Orthorhombic Pb2CdS3 from first principles

This crystal was derived from Pb2SnS3 (Amm2; itself made from PbS by substitution) by replacing Sn by Cd.

Method
Structure relaxed by r2SCAN in the program VASP. Also run on that structure: the hybrid HSE06 (VASP). Relaxed separately: PBEsol (GPAW).

Computing times, on virtual CPUs of a shared AMD EPYC server
Method | k-points | One run
r2SCAN (VASP) | 2×7×7 | not given
r2SCAN (GPAW) | 2×7×7 | 17 min on 8 CPUs
PBEsol (GPAW) | 2×7×7 | 3.2 min on 8 CPUs
mBEEF (VASP) | 2×7×7 | not given
HSE06 (VASP) | 1×4×4 | not given
One run is the wall time to compute the 12-atom cell from scratch, at fixed geometry with those k-points, plus any analysis of its bands, orbitals and charges, which differs between methods.

A machine-learned potential finds that this structure, once disturbed, distorts and gains at least 66 meV per atom. Spin-orbit coupling is left out of the properties listed below, though the crystal holds Pb. The formation energy's elemental references include the S8 molecule.

Structure
The crystal is orthorhombic (Amm2). Its primitive cell in fractional coordinates:
a, b, c = 12.435, 6.406, 6.406 Å; α, β, γ = 36.44°, 90°, 90°
S 0.3114 0.3653 0.3653
S 0.5 0.667 0.667
S 0 0.3581 0.3581
S 0.1659 0.636 0.636
S 0.6886 0.3653 0.3653
S 0.8341 0.636 0.636
Cd 0.1606 0.8467 0.8467
Cd 0.8394 0.8467 0.8467
Pb 0.3293 0.1365 0.1365
Pb 0.5 0.8819 0.8819
Pb 0 0.1243 0.1243
Pb 0.6707 0.1365 0.1365

Properties
Band gap (eV): r2SCAN gives 0.93, HSE06 gives 1.21, PBEsol gives 0.41
Formation energy (eV/atom): r2SCAN gives −0.591, PBEsol gives −0.459
Volume per atom (Å³): r2SCAN gives 25.26, PBEsol gives 23.70
Harmonic-mean hole mass (m_e): r2SCAN gives 0.26, PBEsol gives 0.21

In r2SCAN the gap is indirect; the valence edge is mainly S p and Pb s. mBJ in the program VASP has no result, as it failed a test of convergence.

Stability
At 0 K, the machine-learned potential SevenNet-0 finds it unstable, with imaginary vibration at the zone centre (down to 33i cm⁻¹).